Relaxed structures: AuAgIn4

One point defect at a time was put into AuAgIn4: Ag vacancy; Au-on-In antisite; Au vacancy. The perfect cell has 24 atoms. Its lattice was held, and the atoms relaxed.

A neutral Ag vacancy in AuAgIn4 (P4/mmm), 24-atom cell, relaxed in r2SCAN:
{"group": "I4/mmm", "cell": {"a": 9.332, "c": 13.138}, "sites": [["Ag", "2b", 0, 0, 0.5], ["Ag", "4c", 0, 0.5, 0], ["Au", "8f", 0.25, 0.25, 0.25], ["In", "16n", 0, 0.2383, 0.1196], ["In", "16n", 0, 0.2516, 0.3736]]}

A neutral Ag vacancy in AuAgIn4 (P4/mmm), 24-atom cell, relaxed in PBEsol:
{"group": "I4/mmm", "cell": {"a": 9.272, "c": 13.069}, "sites": [["Ag", "2b", 0, 0, 0.5], ["Ag", "4c", 0, 0.5, 0], ["Au", "8f", 0.25, 0.25, 0.25], ["In", "16n", 0, 0.2386, 0.1195], ["In", "16n", 0, 0.2516, 0.3739]]}

A neutral Au-on-In antisite in AuAgIn4 (P4/mmm), 24-atom cell, relaxed in r2SCAN:
24
Lattice="4.6658 4.6658 6.5691 -4.6658 4.6658 -6.5691 -4.6658 -4.6658 6.5691" pbc="T T T"
In -4.666 2.333 -1.655
In -2.336 4.649 -1.646
In -4.666 2.333 1.618
Au 0 2.333 1.649
In -7.063 0.072 1.653
In -2.269 0.072 1.653
In -2.269 4.594 1.653
In 0 6.999 1.651
Au -6.935 2.333 3.318
Au -2.397 2.333 3.318
In 0 2.333 4.789
In -2.33 -0.017 4.923
In -2.33 4.683 4.923
In 2.33 4.683 4.923
In -4.666 -2.333 4.996
In -4.666 2.333 4.963
Ag -4.666 0 6.564
Ag 0 0.022 6.569
Ag 0 4.644 6.569
In -2.397 -0.072 8.222
In 0 2.333 8.218
Au -2.322 2.333 9.834
Au 2.322 2.333 9.834
Ag 0 0 13.133

A neutral Au-on-In antisite in AuAgIn4 (P4/mmm), 24-atom cell, relaxed in PBEsol:
24
Lattice="4.636 4.636 6.5346 -4.636 4.636 -6.5346 -4.636 -4.636 6.5346" pbc="T T T"
In -4.636 2.318 -1.639
In -2.322 4.624 -1.635
In -7.022 0.07 1.64
In -2.25 0.07 1.64
In -4.636 2.318 1.613
Au 0 2.318 1.626
In -2.25 4.566 1.64
In 0 6.954 1.643
Au -6.908 2.318 3.29
Au -2.364 2.318 3.29
In 0 2.318 4.777
In -2.314 -0.012 4.899
In -4.636 2.318 4.921
In -2.314 4.648 4.899
In 2.314 4.648 4.899
In -4.636 -2.318 4.988
Ag -4.636 0.009 6.527
Ag 0 0.022 6.541
Ag -4.636 4.627 6.527
Ag 0 4.614 6.541
In -2.386 -0.07 8.174
In 0 2.318 8.177
Au -2.305 2.318 9.787
Au 2.305 2.318 9.787

A neutral Au vacancy in AuAgIn4 (P4/mmm), 24-atom cell, relaxed in r2SCAN:
{"group": "I4/mmm", "cell": {"a": 9.332, "c": 13.138}, "sites": [["Ag", "8f", 0.25, 0.25, 0.25], ["Au", "2a", 0, 0, 0], ["Au", "4c", 0, 0.5, 0], ["In", "16n", 0, 0.2387, 0.3812], ["In", "16n", 0, 0.2514, 0.1249]]}

A neutral Au vacancy in AuAgIn4 (P4/mmm), 24-atom cell, relaxed in PBEsol:
{"group": "I4/mmm", "cell": {"a": 9.272, "c": 13.069}, "sites": [["Ag", "8f", 0.25, 0.25, 0.25], ["Au", "2a", 0, 0, 0], ["Au", "4c", 0, 0.5, 0], ["In", "16n", 0, 0.2387, 0.381], ["In", "16n", 0, 0.2515, 0.1252]]}
